Relaxed structures: ScInAlN3

Films of ScInAlN3 with (010) faces were cut to different thicknesses. Each has the bulk's composition, and bare surfaces. Indices refer to the conventional cell of the ordered crystal (Imm2). The in-plane lattice was held at the bulk's, and all atoms relaxed.

The (010) surface of ScInAlN3 (Imm2), 4.5 Å film, relaxed in PBEsol (Quantum ESPRESSO):
12
Lattice="9.3089 0 0 0 3.1005 0 0 0 15.2349" pbc="T T F"
In 4.618 1.55 6.422
N 0.12 0 6.515
N 6.266 0 6.479
Sc 7.845 1.55 6.518
N 2.909 0 6.564
Al 1.515 1.55 6.734
Al 6.169 0 8.5
Sc 3.19 0 8.717
N 4.774 1.55 8.72
N 7.564 1.55 8.671
In 9.272 0 8.813
N 1.612 1.55 8.756

The (010) surface of ScInAlN3 (Imm2), 6.7 Å film, relaxed in PBEsol (Quantum ESPRESSO):
18
Lattice="9.3089 0 0 0 3.1005 0 0 0 17.4698" pbc="T T F"
In 4.624 1.55 6.436
N 0.114 0 6.511
N 2.905 0 6.498
N 6.259 0 6.562
Sc 7.783 1.55 6.578
Al 1.55 1.55 6.683
In -0.001 0 8.735
Sc 3.189 0 8.735
Al 6.173 0 8.735
N 1.654 1.55 8.735
N 4.767 1.55 8.735
N 7.563 1.55 8.735
Al 1.55 1.55 10.787
N 6.259 0 10.908
Sc 7.783 1.55 10.892
N 0.114 0 10.959
N 2.905 0 10.972
In 4.624 1.55 11.034

The (010) surface of ScInAlN3 (Imm2), 8.9 Å film, relaxed in PBEsol (Quantum ESPRESSO):
24
Lattice="9.3089 0 0 0 3.1005 0 0 0 19.7046" pbc="T T F"
In 4.614 1.55 6.433
N 0.116 0 6.5
N 2.907 0 6.513
N 6.252 0 6.55
Sc 7.798 1.55 6.555
Al 1.541 1.55 6.681
In 0.008 0 8.748
Al 6.198 0 8.663
N 1.64 1.55 8.74
N 4.775 1.55 8.731
N 7.566 1.55 8.699
Sc 3.129 0 8.753
N 0.12 0 10.974
N 2.911 0 11.005
N 6.294 0 10.965
Al 1.544 1.55 11.042
In 4.662 1.55 10.957
Sc 7.783 1.55 10.952
Al 6.195 0 13.024
Sc 3.143 0 13.15
N 1.598 1.55 13.154
N 4.771 1.55 13.205
N 7.562 1.55 13.192
In 9.269 0 13.272
